Computed properties of Bi3SbSTe5 (P1)

The starting structure is that of Bi2Te3 (R-3m), with 1/4 of the Bi replaced by Sb and 1/6 of the Te replaced by S in one ordered arrangement.

r2SCAN+D3(BJ): meta-GGA DFT (VASP), gave the structure
HSE06@PBE: hybrid DFT (GPAW), at the r2SCAN+D3(BJ) geometry
PBE+D3(BJ): plane-wave DFT (VASP), relaxed for itself

Computing times, on virtual CPUs of a shared server
Method | k-points | One run
r2SCAN+D3(BJ) (VASP) | 6×3×6 | not given
r2SCAN+D3(BJ) (GPAW) | 6×3×6 | 7.4 min on 8 CPUs
PBE+D3(BJ) (VASP) | 6×3×6 | not given
GLLB-SC (GPAW) | 6×3×6 | 2.9 min on 4 CPUs
HSE06@PBE (GPAW) | 3×2×3 | 2.3 min on 4 CPUs
One run is the wall time to compute the 10-atom cell from scratch, at fixed geometry with those k-points, plus any analysis of its bands, orbitals and charges, which differs between methods.

To within 0.02 Å, the relaxed crystal has the higher symmetry Cm. In a test of crystals so near a higher symmetry, about one in twenty had stopped over 1 meV per atom short of its minimum. Spin-orbit coupling is left out of the properties listed below, though the crystal holds Bi and Te. The formation energy's elemental references include the S8 molecule.

The crystal is triclinic (P1). Its primitive cell in POSCAR format:
Bi3SbSTe5
1.0
0 4.3117 -0.0001
7.4421 0.0001 0.0124
-1.3583 -2.1556 -10.3139
S Sb Te Bi
1 1 5 3
Direct
0.3353 0.093 0.6706
0.3942 0.8143 0.7885
0.8163 0.6117 0.6326
0.9968 0.9922 0.9936
0.6839 0.9062 0.3678
0.4942 0.4988 0.9883
0.1821 0.3905 0.3644
0.1033 0.7026 0.2066
0.5925 0.2017 0.1851
0.9014 0.289 0.8027

Band gap (eV): r2SCAN+D3(BJ) gives 0.48, HSE06@PBE gives 0.60, PBE+D3(BJ) gives 0.13
Formation energy (eV/atom): r2SCAN+D3(BJ) gives −0.249, PBE+D3(BJ) gives −0.225
Volume per atom (Å³): r2SCAN+D3(BJ) gives 33.09, PBE+D3(BJ) gives 31.85
Harmonic-mean electron mass (m_e): r2SCAN+D3(BJ) gives 0.164

In r2SCAN+D3(BJ) the gap is direct; the valence edge is mainly Te p; the conduction edge is mainly Bi p and Te s.

At 0 K, the machine-learned potential PET-OMat-S+D3(BJ) finds no imaginary vibration in a supercell of 80 atoms.